Relaxed structures: Sr2CuO3

In Sr2CuO3, one Cu atom in 5 was replaced by Nb or Ru. All runs used one cell of 30 atoms, in which the atoms and the lattice relaxed.

Nb substituting for Cu in Sr2CuO3 (Immm), 1 in 5, relaxed in r2SCAN:
{"group": "C2/m", "cell": {"a": 11.335, "b": 12.777, "c": 8.116, "beta": 130.35}, "sites": [["Cu", "4i", 0.098, 0.5, 0.3981], ["Cu", "4i", 0.1948, 0, 0.806], ["Nb", "2a", 0, 0, 0], ["O", "2c", 0, 0, 0.5], ["O", "4g", 0, 0.154, 0], ["O", "4i", 0.0996, 0.5, 0.9008], ["O", "4i", 0.1964, 0, 0.2918], ["O", "8j", 0.1013, 0.3429, 0.4023], ["O", "8j", 0.2008, 0.1573, 0.8013], ["Sr", "4g", 0, 0.3563, 0], ["Sr", "8j", 0.1068, 0.1477, 0.4182], ["Sr", "8j", 0.1899, 0.351, 0.7967]]}

Nb substituting for Cu in Sr2CuO3 (Immm), 1 in 5, relaxed in PBEsol:
{"group": "C2/m", "cell": {"a": 11.25, "b": 12.674, "c": 8.059, "beta": 130.28}, "sites": [["Cu", "4i", 0.0986, 0.5, 0.3994], ["Cu", "4i", 0.1937, 0, 0.8075], ["Nb", "2a", 0, 0, 0], ["O", "2c", 0, 0, 0.5], ["O", "4g", 0, 0.1544, 0], ["O", "4i", 0.099, 0.5, 0.8993], ["O", "4i", 0.1967, 0, 0.2922], ["O", "8j", 0.1014, 0.3425, 0.4024], ["O", "8j", 0.2008, 0.1577, 0.8016], ["Sr", "4g", 0, 0.3568, 0], ["Sr", "8j", 0.107, 0.1476, 0.4189], ["Sr", "8j", 0.1899, 0.3509, 0.7968]]}

Nb substituting for Cu in Sr2CuO3 (Immm), 1 in 5, relaxed in r2SCAN+D3(BJ):
{"group": "C2/m", "cell": {"a": 11.258, "b": 12.742, "c": 8.063, "beta": 130.23}, "sites": [["Cu", "4i", 0.0981, 0.5, 0.3982], ["Cu", "4i", 0.1946, 0, 0.8065], ["Nb", "2a", 0, 0, 0], ["O", "2c", 0, 0, 0.5], ["O", "4g", 0, 0.1543, 0], ["O", "4i", 0.0994, 0.5, 0.9002], ["O", "4i", 0.197, 0, 0.2925], ["O", "8j", 0.1014, 0.3425, 0.4022], ["O", "8j", 0.2008, 0.1574, 0.8016], ["Sr", "4g", 0, 0.3562, 0], ["Sr", "8j", 0.1067, 0.1478, 0.418], ["Sr", "8j", 0.19, 0.3507, 0.7965]]}

Nb substituting for Cu in Sr2CuO3 (Immm), 1 in 5, relaxed in HSE06:
{"group": "C2/m", "cell": {"a": 11.347, "b": 12.721, "c": 8.126, "beta": 130.02}, "sites": [["Cu", "4i", 0.0963, 0.5, 0.3955], ["Cu", "4i", 0.1941, 0, 0.8029], ["Nb", "2a", 0, 0, 0], ["O", "2c", 0, 0, 0.5], ["O", "4g", 0, 0.154, 0], ["O", "4i", 0.1049, 0.5, 0.9099], ["O", "4i", 0.1941, 0, 0.2865], ["O", "8j", 0.0998, 0.3425, 0.4002], ["O", "8j", 0.1999, 0.1564, 0.7987], ["Sr", "4g", 0, 0.356, 0], ["Sr", "8j", 0.1076, 0.1479, 0.4179], ["Sr", "8j", 0.1891, 0.3512, 0.7959]]}

Ru substituting for Cu in Sr2CuO3 (Immm), 1 in 5, spin-polarized, relaxed in r2SCAN:
{"group": "C2/m", "cell": {"a": 11.273, "b": 12.712, "c": 8.074, "beta": 130.14}, "sites": [["Cu", "4i", 0.0989, 0.5, 0.3987], ["Cu", "4i", 0.1983, 0, 0.8022], ["O", "2c", 0, 0, 0.5], ["O", "4g", 0, 0.1545, 0], ["O", "4i", 0.0977, 0.5, 0.8979], ["O", "4i", 0.1963, 0, 0.2925], ["O", "8j", 0.1015, 0.3439, 0.4026], ["O", "8j", 0.2002, 0.1566, 0.8012], ["Ru", "2a", 0, 0, 0], ["Sr", "4g", 0, 0.3553, 0], ["Sr", "8j", 0.1034, 0.1475, 0.4107], ["Sr", "8j", 0.1939, 0.3519, 0.7985]]}

Ru substituting for Cu in Sr2CuO3 (Immm), 1 in 5, spin-polarized, relaxed in PBEsol:
{"group": "C2/m", "cell": {"a": 11.21, "b": 12.544, "c": 8.028, "beta": 130.2}, "sites": [["Cu", "4i", 0.0976, 0.5, 0.3974], ["Cu", "4i", 0.1979, 0, 0.8025], ["O", "2c", 0, 0, 0.5], ["O", "4g", 0, 0.1557, 0], ["O", "4i", 0.1007, 0.5, 0.9018], ["O", "4i", 0.2006, 0, 0.299], ["O", "8j", 0.0989, 0.3436, 0.3986], ["O", "8j", 0.2005, 0.1555, 0.8009], ["Ru", "2a", 0, 0, 0], ["Sr", "4g", 0, 0.355, 0], ["Sr", "8j", 0.103, 0.1464, 0.408], ["Sr", "8j", 0.1954, 0.3526, 0.7981]]}

Ru substituting for Cu in Sr2CuO3 (Immm), 1 in 5, spin-polarized, relaxed in r2SCAN+D3(BJ):
{"group": "C2/m", "cell": {"a": 11.203, "b": 12.677, "c": 8.026, "beta": 130.03}, "sites": [["Cu", "4i", 0.099, 0.5, 0.3988], ["Cu", "4i", 0.1983, 0, 0.8024], ["O", "2c", 0, 0, 0.5], ["O", "4g", 0, 0.1548, 0], ["O", "4i", 0.0978, 0.5, 0.8979], ["O", "4i", 0.1969, 0, 0.2933], ["O", "8j", 0.1015, 0.3436, 0.4024], ["O", "8j", 0.2002, 0.1567, 0.8014], ["Ru", "2a", 0, 0, 0], ["Sr", "4g", 0, 0.3551, 0], ["Sr", "8j", 0.1034, 0.1476, 0.4105], ["Sr", "8j", 0.1939, 0.3517, 0.7984]]}

Ru substituting for Cu in Sr2CuO3 (Immm), 1 in 5, spin-polarized, relaxed in HSE06:
{"group": "C2/m", "cell": {"a": 11.262, "b": 12.765, "c": 8.072, "beta": 130.15}, "sites": [["Cu", "4i", 0.1033, 0.5, 0.4043], ["Cu", "4i", 0.1992, 0, 0.8035], ["O", "2c", 0, 0, 0.5], ["O", "4g", 0, 0.1524, 0], ["O", "4i", 0.0873, 0.5, 0.8846], ["O", "4i", 0.1947, 0, 0.2928], ["O", "8j", 0.1046, 0.3452, 0.4076], ["O", "8j", 0.2018, 0.1595, 0.8028], ["Ru", "2a", 0, 0, 0], ["Sr", "4g", 0, 0.3551, 0], ["Sr", "8j", 0.102, 0.1486, 0.412], ["Sr", "8j", 0.1945, 0.3516, 0.8016]]}
